Computed properties of Sc2Ge3 (Immm)

The starting structure is a calculated one from the Alexandria database (agm005530887).

How was it computed?
Structure relaxed by r2SCAN in the program VASP. Relaxed separately: PBEsol (GPAW) and the machine-learned potential PET-MAD-S 1.6.

Computing times, on virtual CPUs of a shared Intel Xeon server
Method | k-points | One run
r2SCAN (VASP) | 11×11×11 | not given
r2SCAN (GPAW) | 11×11×11 | 4.5 min on 8 CPUs
PBEsol (GPAW) | 11×11×11 | 3.9 min on 2 CPUs
PET-MAD-S 1.6 | n/a | under 1 s on 1 CPU
One run is the wall time to compute the 5-atom cell from scratch, at fixed geometry with those k-points, plus any analysis of its bands, orbitals and charges, which differs between methods.

A machine-learned potential finds that this structure, once disturbed, distorts and gains at least 24 meV per atom. The density of states is a broadened average over interpolated bands, and can be 20% or more from the value at the Fermi level itself.

What does the calculation predict?
Method | Formation energy (eV/atom) | Volume per atom (Å³) | Bulk modulus (GPa) | Density of states at E_F (states/eV per atom)
r2SCAN | −0.674 | 18.91 | n/a | 0.42
PBEsol | −0.712 | 18.41 | n/a | 0.43
PET-MAD-S 1.6 | −0.689 | 18.88 | 84 | n/a

It has no band gap in r2SCAN, and the states at the Fermi level are mainly Sc d and Ge p.

What is known of its stability?
At 0 K, PET-MAD-S 1.6 finds it unstable, with imaginary vibration at the zone centre (down to 52i cm⁻¹).

Where are the atoms?
The crystal is orthorhombic (Immm). Its primitive cell in fractional coordinates:
a, b, c = 5.375, 5.375, 5.375 Å; α, β, γ = 138.11°, 108.44°, 86.52°
Sc 0.2732 0.2732 0
Sc 0.7268 0.7268 0
Ge 0 0.5 0.5
Ge 0.3016 0 0.3016
Ge 0.6984 0 0.6984